Relaxed structures: HNiOF

One point defect at a time was put into HNiOF: H vacancy; O vacancy; Ni vacancy. The perfect cell has 28 atoms. Its lattice was held, and the atoms relaxed.

A neutral H vacancy in HNiOF (R3m), 28-atom cell, spin-polarized, relaxed in r2SCAN (VASP):
{"group": "R3", "cell": {"a": 8.116, "c": 14.134}, "sites": [["F", "3a", 0, 0, 0.8373], ["F", "9b", 0.0427, 0.2376, 0.5072], ["F", "9b", 0.1376, 0.7159, 0.8436], ["H", "9b", 0.0502, 0.2442, 0.6278], ["H", "9b", 0.1399, 0.7163, 0.9624], ["Ni", "3a", 0, 0, 0.4282], ["Ni", "9b", 0.0474, 0.2349, 0.0941], ["Ni", "9b", 0.1455, 0.7152, 0.4289], ["O", "3a", 0, 0, 0.0466], ["O", "9b", 0.0495, 0.2419, 0.697], ["O", "9b", 0.1419, 0.7149, 0.0317]]}

A neutral H vacancy in HNiOF (R3m), 28-atom cell, spin-polarized, relaxed in PBEsol (VASP):
{"group": "R3", "cell": {"a": 8.069, "c": 13.913}, "sites": [["F", "3a", 0, 0, 0.2641], ["F", "9b", 0.0443, 0.2379, 0.9376], ["F", "9b", 0.1384, 0.7164, 0.2758], ["H", "9b", 0.053, 0.2481, 0.0539], ["H", "9b", 0.1403, 0.7197, 0.3896], ["Ni", "3a", 0, 0, 0.8563], ["Ni", "9b", 0.0457, 0.229, 0.5241], ["Ni", "9b", 0.1459, 0.7162, 0.8559], ["O", "3a", 0, 0, 0.4678], ["O", "9b", 0.0519, 0.2447, 0.1259], ["O", "9b", 0.1419, 0.7171, 0.4618]]}

A neutral O vacancy in HNiOF (R3m), 28-atom cell, spin-polarized, relaxed in r2SCAN (VASP):
{"group": "R3", "cell": {"a": 8.116, "c": 14.134}, "sites": [["F", "3a", 0, 0, 0.8345], ["F", "9b", 0.0415, 0.2386, 0.5037], ["F", "9b", 0.1411, 0.7147, 0.8407], ["H", "3a", 0, 0, 0.0413], ["H", "9b", 0.0528, 0.2466, 0.6252], ["H", "9b", 0.1399, 0.7172, 0.9604], ["Ni", "3a", 0, 0, 0.4253], ["Ni", "9b", 0.0455, 0.2268, 0.093], ["Ni", "9b", 0.1469, 0.7175, 0.4255], ["O", "9b", 0.0533, 0.2454, 0.6944], ["O", "9b", 0.1413, 0.7171, 0.0296]]}

A neutral O vacancy in HNiOF (R3m), 28-atom cell, spin-polarized, relaxed in PBEsol (VASP):
{"group": "R3", "cell": {"a": 8.069, "c": 13.913}, "sites": [["F", "3a", 0, 0, 0.2642], ["F", "9b", 0.0489, 0.2385, 0.9359], ["F", "9b", 0.1448, 0.7133, 0.2704], ["H", "3a", 0, 0, 0.4738], ["H", "9b", 0.0553, 0.2476, 0.0511], ["H", "9b", 0.1423, 0.719, 0.3869], ["Ni", "3a", 0, 0, 0.8545], ["Ni", "9b", 0.0438, 0.2211, 0.52], ["Ni", "9b", 0.1472, 0.7185, 0.8529], ["O", "9b", 0.0559, 0.2483, 0.1233], ["O", "9b", 0.1418, 0.7199, 0.4587]]}

A neutral Ni vacancy in HNiOF (R3m), 28-atom cell, spin-polarized, relaxed in PBEsol (VASP) (doubtful):
{"group": "R3", "cell": {"a": 8.069, "c": 13.913}, "sites": [["F", "3a", 0, 0, 0.1218], ["F", "9b", 0.0576, 0.4512, 0.4659], ["F", "9b", 0.1468, 0.7198, 0.129], ["H", "3a", 0, 0, 0.2482], ["H", "9b", 0.0524, 0.2479, 0.9085], ["H", "9b", 0.1289, 0.7194, 0.2489], ["Ni", "9b", 0.0485, 0.2415, 0.3823], ["Ni", "9b", 0.1419, 0.7145, 0.712], ["O", "3a", 0, 0, 0.3197], ["O", "9b", 0.049, 0.2392, 0.9817], ["O", "9b", 0.1279, 0.7176, 0.3205]]}
